Relaxed structures: Ba2ScTaO6

One point defect at a time was put into Ba2ScTaO6: O vacancy (next to 2 Ta); Sc-on-Ta antisite; O interstitial. The perfect cell has 40 atoms. Its lattice was held, and the atoms relaxed.

Ba2ScTaO6 (P4/mmm), relaxed in r2SCAN:
{"group": "P4/mmm", "cell": {"a": 5.846, "c": 4.102}, "sites": [["Ba", "2f", 0, 0.5, 0], ["O", "1a", 0, 0, 0], ["O", "1c", 0.5, 0.5, 0], ["O", "4k", 0.2613, 0.2613, 0.5], ["Sc", "1b", 0, 0, 0.5], ["Ta", "1d", 0.5, 0.5, 0.5]]}

Ba2ScTaO6 (P4/mmm), relaxed in r2SCAN+rVV10:
{"group": "P4/mmm", "cell": {"a": 5.827, "c": 4.091}, "sites": [["Ba", "2f", 0, 0.5, 0], ["O", "1a", 0, 0, 0], ["O", "1c", 0.5, 0.5, 0], ["O", "4k", 0.2609, 0.2609, 0.5], ["Sc", "1b", 0, 0, 0.5], ["Ta", "1d", 0.5, 0.5, 0.5]]}

A neutral O vacancy (next to 2 Ta) in Ba2ScTaO6 (P4/mmm), 40-atom cell, relaxed in r2SCAN:
{"group": "I4/mmm", "cell": {"a": 8.268, "c": 16.409}, "sites": [["Ba", "8f", 0.25, 0.25, 0.25], ["Ba", "8h", 0.2498, 0.2498, 0], ["O", "2b", 0, 0, 0.5], ["O", "4c", 0, 0.5, 0], ["O", "4d", 0, 0.5, 0.25], ["O", "4e", 0, 0, 0.2511], ["O", "16n", 0, 0.2375, 0.1231], ["O", "16n", 0, 0.2391, 0.3748], ["Sc", "8g", 0, 0.5, 0.1244], ["Ta", "4e", 0, 0, 0.125], ["Ta", "4e", 0, 0, 0.3755]]}

A neutral O vacancy (next to 2 Ta) in Ba2ScTaO6 (P4/mmm), 40-atom cell, relaxed in PBEsol:
{"group": "I4/mmm", "cell": {"a": 8.218, "c": 16.325}, "sites": [["Ba", "8f", 0.25, 0.25, 0.25], ["Ba", "8h", 0.2496, 0.2496, 0], ["O", "2b", 0, 0, 0.5], ["O", "4c", 0, 0.5, 0], ["O", "4d", 0, 0.5, 0.25], ["O", "4e", 0, 0, 0.2507], ["O", "16n", 0, 0.2385, 0.1227], ["O", "16n", 0, 0.24, 0.3745], ["Sc", "8g", 0, 0.5, 0.1244], ["Ta", "4e", 0, 0, 0.1247], ["Ta", "4e", 0, 0, 0.3755]]}

A neutral O vacancy (next to 2 Ta) in Ba2ScTaO6 (P4/mmm), 40-atom cell, relaxed in r2SCAN+rVV10:
{"group": "I4/mmm", "cell": {"a": 8.24, "c": 16.365}, "sites": [["Ba", "8f", 0.25, 0.25, 0.25], ["Ba", "8h", 0.2498, 0.2498, 0.5], ["O", "2b", 0, 0, 0.5], ["O", "4c", 0, 0.5, 0], ["O", "4d", 0, 0.5, 0.25], ["O", "4e", 0, 0, 0.2509], ["O", "16n", 0, 0.238, 0.123], ["O", "16n", 0, 0.2394, 0.3747], ["Sc", "8g", 0, 0.5, 0.1244], ["Ta", "4e", 0, 0, 0.1245], ["Ta", "4e", 0, 0, 0.3753]]}

A neutral Sc-on-Ta antisite in Ba2ScTaO6 (P4/mmm), 40-atom cell, spin-polarized, relaxed in r2SCAN:
{"group": "I4/mmm", "cell": {"a": 8.268, "c": 16.409}, "sites": [["Ba", "16m", 0.2489, 0.2489, 0.3765], ["O", "4e", 0, 0, 0.124], ["O", "4e", 0, 0, 0.3699], ["O", "8g", 0, 0.5, 0.1254], ["O", "8i", 0, 0.2385, 0], ["O", "8j", 0, 0.2506, 0.5], ["O", "16n", 0, 0.2403, 0.2489], ["Sc", "2b", 0, 0, 0.5], ["Sc", "4c", 0, 0.5, 0], ["Sc", "4d", 0, 0.5, 0.25], ["Ta", "2a", 0, 0, 0], ["Ta", "4e", 0, 0, 0.2507]]}

A neutral Sc-on-Ta antisite in Ba2ScTaO6 (P4/mmm), 40-atom cell, spin-polarized, relaxed in PBEsol:
{"group": "I4/mmm", "cell": {"a": 8.218, "c": 16.325}, "sites": [["Ba", "16m", 0.2477, 0.2477, 0.3765], ["O", "4e", 0, 0, 0.1237], ["O", "4e", 0, 0, 0.3698], ["O", "8g", 0, 0.5, 0.1255], ["O", "8i", 0, 0.2398, 0], ["O", "8j", 0, 0.2498, 0.5], ["O", "16n", 0, 0.2411, 0.2483], ["Sc", "2b", 0, 0, 0.5], ["Sc", "4c", 0, 0.5, 0], ["Sc", "4d", 0, 0.5, 0.25], ["Ta", "2a", 0, 0, 0], ["Ta", "4e", 0, 0, 0.2501]]}

A neutral Sc-on-Ta antisite in Ba2ScTaO6 (P4/mmm), 40-atom cell, spin-polarized, relaxed in r2SCAN+rVV10:
{"group": "I4/mmm", "cell": {"a": 8.24, "c": 16.365}, "sites": [["Ba", "16m", 0.2488, 0.2488, 0.3765], ["O", "4e", 0, 0, 0.1241], ["O", "4e", 0, 0, 0.3701], ["O", "8g", 0, 0.5, 0.1253], ["O", "8i", 0, 0.2389, 0], ["O", "8j", 0, 0.2506, 0.5], ["O", "16n", 0, 0.2407, 0.2489], ["Sc", "2b", 0, 0, 0.5], ["Sc", "4c", 0, 0.5, 0], ["Sc", "4d", 0, 0.5, 0.25], ["Ta", "2a", 0, 0, 0], ["Ta", "4e", 0, 0, 0.2507]]}

A neutral O interstitial in Ba2ScTaO6 (P4/mmm), 40-atom cell, relaxed in r2SCAN:
{"group": "Immm", "cell": {"a": 8.268, "b": 8.268, "c": 16.409}, "sites": [["Ba", "8k", 0.25, 0.25, 0.25], ["Ba", "8n", 0.2369, 0.2594, 0], ["O", "2a", 0, 0, 0], ["O", "2c", 0, 0, 0.5], ["O", "2d", 0, 0.5, 0], ["O", "4h", 0, 0.4129, 0.5], ["O", "4i", 0, 0, 0.2474], ["O", "4j", 0, 0.5, 0.2509], ["O", "8l", 0, 0.2353, 0.3668], ["O", "8l", 0, 0.2398, 0.1246], ["O", "8m", 0.2398, 0, 0.1222], ["O", "8m", 0.2399, 0, 0.3746], ["Sc", "4j", 0, 0.5, 0.1272], ["Sc", "4j", 0, 0.5, 0.3739], ["Ta", "4i", 0, 0, 0.1252], ["Ta", "4i", 0, 0, 0.3746]]}

A neutral O interstitial in Ba2ScTaO6 (P4/mmm), 40-atom cell, relaxed in PBEsol:
{"group": "Immm", "cell": {"a": 8.218, "b": 8.218, "c": 16.325}, "sites": [["Ba", "8k", 0.25, 0.25, 0.25], ["Ba", "8n", 0.2362, 0.2406, 0.5], ["O", "2b", 0, 0.5, 0.5], ["O", "2c", 0, 0, 0.5], ["O", "2d", 0, 0.5, 0], ["O", "4g", 0, 0.0874, 0], ["O", "4i", 0, 0, 0.2491], ["O", "4j", 0, 0.5, 0.2525], ["O", "8l", 0, 0.2591, 0.3756], ["O", "8l", 0, 0.2635, 0.1337], ["O", "8m", 0.2408, 0.5, 0.3779], ["O", "8m", 0.2409, 0.5, 0.1253], ["Sc", "4i", 0, 0, 0.126], ["Sc", "4i", 0, 0, 0.3728], ["Ta", "4j", 0, 0.5, 0.1253], ["Ta", "4j", 0, 0.5, 0.3748]]}

A neutral O interstitial in Ba2ScTaO6 (P4/mmm), 40-atom cell, relaxed in r2SCAN+rVV10:
{"group": "Immm", "cell": {"a": 8.24, "b": 8.24, "c": 16.365}, "sites": [["Ba", "8k", 0.25, 0.25, 0.25], ["Ba", "8n", 0.2368, 0.2595, 0], ["O", "2a", 0, 0, 0], ["O", "2c", 0, 0, 0.5], ["O", "2d", 0, 0.5, 0], ["O", "4h", 0, 0.4126, 0.5], ["O", "4i", 0, 0, 0.2474], ["O", "4j", 0, 0.5, 0.251], ["O", "8l", 0, 0.2358, 0.3668], ["O", "8l", 0, 0.2402, 0.1247], ["O", "8m", 0.2402, 0, 0.122], ["O", "8m", 0.2403, 0, 0.3745], ["Sc", "4j", 0, 0.5, 0.1272], ["Sc", "4j", 0, 0.5, 0.3741], ["Ta", "4i", 0, 0, 0.1252], ["Ta", "4i", 0, 0, 0.3746]]}
